Orthorhombic ZnCdHg8S4Se6 from first principles

This crystal was derived from CdHg4S2Se3 (I-4m2; itself made from CdHg4Se5 by substitution) by replacing 50% of the Cd by Zn in an ordered pattern.

Method
VASP relaxed the cell in r2SCAN, with PBE PAW potentials (S, Zn, Se, Cd, Hg), a 450 eV cutoff, Gaussian smearing of 0.02 eV. That geometry also served for the hybrid HSE06 (VASP).

Computing times, on virtual CPUs of a shared Intel Xeon server
Method | k-points | One run
r2SCAN (VASP) | 4×4×4 | not given
r2SCAN (GPAW) | 4×4×4 | 39 min on 8 CPUs
SCAN+rVV10 (VASP) | 4×4×4 | not given
HSE06 (VASP) | 2×2×2 | not given
MN15 (VASP) | 2×2×2 | not given
One run is the wall time to compute the 20-atom cell from scratch, at fixed geometry with those k-points, plus any analysis of its bands, orbitals and charges, which differs between methods.

Spin-orbit coupling is left out of the properties listed below, though the crystal holds Hg. The formation energy's elemental references include the S8 molecule.

Structure
The crystal is orthorhombic (C222). Its primitive cell in POSCAR format:
ZnCdHg8S4Se6
1.0
4.2559 4.2559 0
4.2568 -4.2568 0
2.1279 2.1279 -15.0831
S Se Zn Cd Hg
4 6 1 1 8
Direct
0.3058 0.2347 0.9166
0.7776 0.7653 0.9166
0.6942 0.2347 0.0834
0.2224 0.7653 0.0834
0.5 0.2371 0.5
0 0.7629 0.5
0.8995 0.2583 0.7131
0.3873 0.7417 0.7131
0.1005 0.2583 0.2869
0.6127 0.7417 0.2869
0.5 0 0
0 0.5 0
0.4105 0.5 0.179
0.9094 0 0.1811
0.3073 0 0.3855
0.7995 0.5 0.4011
0.2005 0.5 0.5989
0.6927 0 0.6145
0.0906 0 0.8189
0.5895 0.5 0.821

Properties
Property | Method and value
Band gap (eV) | r2SCAN gives 0.00, HSE06 gives 0.28
Formation energy (eV/atom) | r2SCAN gives −0.347
Volume per atom (Å³) | r2SCAN gives 27.33

It has no band gap in r2SCAN. In GPAW, r2SCAN gives a formation energy of −0.390 eV/atom. MN15 typically makes a semiconductor's gap 1.1 eV too wide. The hybrid MN15 in the program VASP disagrees on the band gap, giving 1.24 eV.

Stability
At 0 K, the machine-learned potential SevenNet-l3i5+D3(BJ) finds a vibration that is very soft or unstable. Its r2SCAN energy of mixing from CdHg4S2Se3 and ZnHg4S2Se3 in the I-4m2 structure is −3 meV/atom.